Relaxed structures: TaWTe4

The amount of I in TaWTe4 was varied, by putting it in place of one Te atom (next to 3 W) in cells of 24 and 6 atoms. In each cell the atoms and the lattice relaxed.

I substituting for Te (next to 3 W) in TaWTe4 (P-6m2), 6.25% I, relaxed in rev-vdW-DF2 (VASP) (doubtful: the cells may differ in a second way, such as a distortion that only some of them made, so their differences needn't come from the stated change):
{"group": "P3m1", "cell": {"a": 7.212, "c": 13.839}, "sites": [["I", "1a", 0, 0, 0.632], ["Ta", "1a", 0, 0, 0], ["Ta", "3d", 0.509, 0.0181, 0.9999], ["Te", "1a", 0, 0, 0.3699], ["Te", "1c", "2/3", "1/3", 0.1412], ["Te", "1c", "2/3", "1/3", 0.8587], ["Te", "3d", 0.0019, 0.501, 0.3693], ["Te", "3d", 0.1676, 0.3352, 0.1311], ["Te", "3d", 0.1676, 0.3353, 0.8685], ["Te", "3d", 0.5002, 0.0005, 0.6305], ["W", "1c", "2/3", "1/3", 0.4994], ["W", "3d", 0.1673, 0.3346, 0.5002]]}

I substituting for Te (next to 3 W) in TaWTe4 (P-6m2), 25% I, relaxed in rev-vdW-DF2 (VASP):
6
Lattice="3.6186 0 0 -1.8093 3.1338 0 0 0 13.767" pbc="T T T"
Te 1.809 1.045 1.841
Te 0 2.089 5.071
W 1.809 1.045 6.849
I 0 2.089 8.752
Te 1.809 1.045 11.916
Ta 0 2.089 13.756
